Relaxed structures: Ti4AlAsN2

In Ti4AlAsN2, every Ti atom was replaced by Zr or Hf. Each began in the structure of Ti4AlAsN2, and the atoms and the lattice relaxed within its symmetry.

Ti4AlAsN2 (P-6m2), relaxed in AM05 (VASP):
{"group": "P-6m2", "cell": {"a": 3.055, "c": 12.608}, "sites": [["Al", "1a", 0, 0, 0], ["As", "1d", "1/3", "2/3", 0.5], ["N", "2i", "2/3", "1/3", 0.262], ["Ti", "2g", 0, 0, 0.3523], ["Ti", "2h", "1/3", "2/3", 0.1755]]}

Ti4AlAsN2 (P-6m2), relaxed in SCAN (VASP):
{"group": "P-6m2", "cell": {"a": 3.072, "c": 12.63}, "sites": [["Al", "1a", 0, 0, 0], ["As", "1d", "1/3", "2/3", 0.5], ["N", "2i", "2/3", "1/3", 0.2619], ["Ti", "2g", 0, 0, 0.3531], ["Ti", "2h", "1/3", "2/3", 0.1742]]}

Ti4AlAsN2 (P-6m2), relaxed in MS-B86bl (VASP):
{"group": "P-6m2", "cell": {"a": 3.089, "c": 12.704}, "sites": [["Al", "1a", 0, 0, 0], ["As", "1d", "1/3", "2/3", 0.5], ["N", "2i", "2/3", "1/3", 0.2625], ["Ti", "2g", 0, 0, 0.3536], ["Ti", "2h", "1/3", "2/3", 0.1749]]}

Ti4AlAsN2 (P-6m2), relaxed in HSE06 (our DFT code):
{"group": "P-6m2", "cell": {"a": 3.067, "c": 12.563}, "sites": [["Al", "1a", 0, 0, 0], ["As", "1d", "1/3", "2/3", 0.5], ["N", "2i", "2/3", "1/3", 0.2627], ["Ti", "2g", 0, 0, 0.3531], ["Ti", "2h", "1/3", "2/3", 0.176]]}

Ti4AlAsN2 (P-6m2), relaxed in HISS (our DFT code):
{"group": "P-6m2", "cell": {"a": 3.056, "c": 12.51}, "sites": [["Al", "1a", 0, 0, 0], ["As", "1d", "1/3", "2/3", 0.5], ["N", "2i", "2/3", "1/3", 0.2631], ["Ti", "2g", 0, 0, 0.3538], ["Ti", "2h", "1/3", "2/3", 0.1761]]}

Zr4AlAsN2 (P-6m2), relaxed in PBEsol (our DFT code):
{"group": "P-6m2", "cell": {"a": 3.313, "c": 13.289}, "sites": [["Al", "1a", 0, 0, 0], ["As", "1d", "1/3", "2/3", 0.5], ["N", "2i", "2/3", "1/3", 0.2625], ["Zr", "2g", 0, 0, 0.3568], ["Zr", "2h", "1/3", "2/3", 0.172]]}

Zr4AlAsN2 (P-6m2), relaxed in AM05 (VASP):
{"group": "P-6m2", "cell": {"a": 3.308, "c": 13.309}, "sites": [["Al", "1a", 0, 0, 0], ["As", "1d", "1/3", "2/3", 0.5], ["N", "2i", "2/3", "1/3", 0.2625], ["Zr", "2g", 0, 0, 0.3568], ["Zr", "2h", "1/3", "2/3", 0.1722]]}

Zr4AlAsN2 (P-6m2), relaxed in SCAN (VASP):
{"group": "P-6m2", "cell": {"a": 3.341, "c": 13.322}, "sites": [["Al", "1a", 0, 0, 0], ["As", "1d", "1/3", "2/3", 0.5], ["N", "2i", "2/3", "1/3", 0.2629], ["Zr", "2g", 0, 0, 0.3575], ["Zr", "2h", "1/3", "2/3", 0.1714]]}

Zr4AlAsN2 (P-6m2), relaxed in MS-B86bl (VASP):
{"group": "P-6m2", "cell": {"a": 3.341, "c": 13.389}, "sites": [["Al", "1a", 0, 0, 0], ["As", "1d", "1/3", "2/3", 0.5], ["N", "2i", "2/3", "1/3", 0.2627], ["Zr", "2g", 0, 0, 0.3574], ["Zr", "2h", "1/3", "2/3", 0.172]]}

Zr4AlAsN2 (P-6m2), relaxed in HSE06 (our DFT code):
{"group": "P-6m2", "cell": {"a": 3.332, "c": 13.287}, "sites": [["Al", "1a", 0, 0, 0], ["As", "1d", "1/3", "2/3", 0.5], ["N", "2i", "2/3", "1/3", 0.2635], ["Zr", "2g", 0, 0, 0.3576], ["Zr", "2h", "1/3", "2/3", 0.1724]]}

Zr4AlAsN2 (P-6m2), relaxed in HISS (our DFT code):
{"group": "P-6m2", "cell": {"a": 3.329, "c": 13.254}, "sites": [["Al", "1a", 0, 0, 0], ["As", "1d", "1/3", "2/3", 0.5], ["N", "2i", "2/3", "1/3", 0.2642], ["Zr", "2g", 0, 0, 0.3581], ["Zr", "2h", "1/3", "2/3", 0.1724]]}

Hf4AlAsN2 (P-6m2), relaxed in PBEsol (our DFT code):
{"group": "P-6m2", "cell": {"a": 3.267, "c": 13.154}, "sites": [["Al", "1a", 0, 0, 0], ["As", "1d", "1/3", "2/3", 0.5], ["Hf", "2g", 0, 0, 0.3569], ["Hf", "2h", "1/3", "2/3", 0.1708], ["N", "2i", "2/3", "1/3", 0.2627]]}

Hf4AlAsN2 (P-6m2), relaxed in AM05 (VASP):
{"group": "P-6m2", "cell": {"a": 3.254, "c": 13.173}, "sites": [["Al", "1a", 0, 0, 0], ["As", "1d", "1/3", "2/3", 0.5], ["Hf", "2g", 0, 0, 0.3566], ["Hf", "2h", "1/3", "2/3", 0.1713], ["N", "2i", "2/3", "1/3", 0.2628]]}

Hf4AlAsN2 (P-6m2), relaxed in SCAN (VASP):
{"group": "P-6m2", "cell": {"a": 3.267, "c": 13.119}, "sites": [["Al", "1a", 0, 0, 0], ["As", "1d", "1/3", "2/3", 0.5], ["Hf", "2g", 0, 0, 0.3571], ["Hf", "2h", "1/3", "2/3", 0.1706], ["N", "2i", "2/3", "1/3", 0.2629]]}

Hf4AlAsN2 (P-6m2), relaxed in MS-B86bl (VASP):
{"group": "P-6m2", "cell": {"a": 3.278, "c": 13.227}, "sites": [["Al", "1a", 0, 0, 0], ["As", "1d", "1/3", "2/3", 0.5], ["Hf", "2g", 0, 0, 0.3571], ["Hf", "2h", "1/3", "2/3", 0.1711], ["N", "2i", "2/3", "1/3", 0.2629]]}

Hf4AlAsN2 (P-6m2), relaxed in HSE06 (our DFT code):
{"group": "P-6m2", "cell": {"a": 3.293, "c": 13.182}, "sites": [["Al", "1a", 0, 0, 0], ["As", "1d", "1/3", "2/3", 0.5], ["Hf", "2g", 0, 0, 0.3578], ["Hf", "2h", "1/3", "2/3", 0.171], ["N", "2i", "2/3", "1/3", 0.2637]]}

Hf4AlAsN2 (P-6m2), relaxed in HISS (our DFT code):
{"group": "P-6m2", "cell": {"a": 3.287, "c": 13.138}, "sites": [["Al", "1a", 0, 0, 0], ["As", "1d", "1/3", "2/3", 0.5], ["Hf", "2g", 0, 0, 0.3582], ["Hf", "2h", "1/3", "2/3", 0.171], ["N", "2i", "2/3", "1/3", 0.2644]]}

Zr4AlAsN2 (P-6m2), held on the lattice of Ti4AlAsN2, relaxed in r2SCAN (our DFT code):
{"group": "P-6m2", "cell": {"a": 3.084, "c": 12.626}, "sites": [["Al", "1a", 0, 0, 0], ["As", "1d", "1/3", "2/3", 0.5], ["N", "2i", "2/3", "1/3", 0.2569], ["Zr", "2g", 0, 0, 0.3544], ["Zr", "2h", "1/3", "2/3", 0.1611]]}

Zr4AlAsN2 (P-6m2), held on the lattice of Ti4AlAsN2, relaxed in PBEsol (our DFT code):
{"group": "P-6m2", "cell": {"a": 3.058, "c": 12.585}, "sites": [["Al", "1a", 0, 0, 0], ["As", "1d", "1/3", "2/3", 0.5], ["N", "2i", "2/3", "1/3", 0.256], ["Zr", "2g", 0, 0, 0.3536], ["Zr", "2h", "1/3", "2/3", 0.161]]}

Zr4AlAsN2 (P-6m2), held on the lattice of Ti4AlAsN2, relaxed in AM05 (VASP):
{"group": "P-6m2", "cell": {"a": 3.055, "c": 12.605}, "sites": [["Al", "1a", 0, 0, 0], ["As", "1d", "1/3", "2/3", 0.5], ["N", "2i", "2/3", "1/3", 0.256], ["Zr", "2g", 0, 0, 0.3535], ["Zr", "2h", "1/3", "2/3", 0.1611]]}

Zr4AlAsN2 (P-6m2), held on the lattice of Ti4AlAsN2, relaxed in SCAN (VASP):
{"group": "P-6m2", "cell": {"a": 3.072, "c": 12.63}, "sites": [["Al", "1a", 0, 0, 0], ["As", "1d", "1/3", "2/3", 0.5], ["N", "2i", "2/3", "1/3", 0.2564], ["Zr", "2g", 0, 0, 0.3541], ["Zr", "2h", "1/3", "2/3", 0.1604]]}

Zr4AlAsN2 (P-6m2), held on the lattice of Ti4AlAsN2, relaxed in MS-B86bl (VASP):
{"group": "P-6m2", "cell": {"a": 3.089, "c": 12.705}, "sites": [["Al", "1a", 0, 0, 0], ["As", "1d", "1/3", "2/3", 0.5], ["N", "2i", "2/3", "1/3", 0.2566], ["Zr", "2g", 0, 0, 0.3541], ["Zr", "2h", "1/3", "2/3", 0.1614]]}

Zr4AlAsN2 (P-6m2), held on the lattice of Ti4AlAsN2, relaxed in HSE06 (our DFT code):
{"group": "P-6m2", "cell": {"a": 3.068, "c": 12.559}, "sites": [["Al", "1a", 0, 0, 0], ["As", "1d", "1/3", "2/3", 0.5], ["N", "2i", "2/3", "1/3", 0.2568], ["Zr", "2g", 0, 0, 0.3539], ["Zr", "2h", "1/3", "2/3", 0.1612]]}

Zr4AlAsN2 (P-6m2), held on the lattice of Ti4AlAsN2, relaxed in HISS (our DFT code):
{"group": "P-6m2", "cell": {"a": 3.057, "c": 12.508}, "sites": [["Al", "1a", 0, 0, 0], ["As", "1d", "1/3", "2/3", 0.5], ["N", "2i", "2/3", "1/3", 0.2572], ["Zr", "2g", 0, 0, 0.3542], ["Zr", "2h", "1/3", "2/3", 0.161]]}
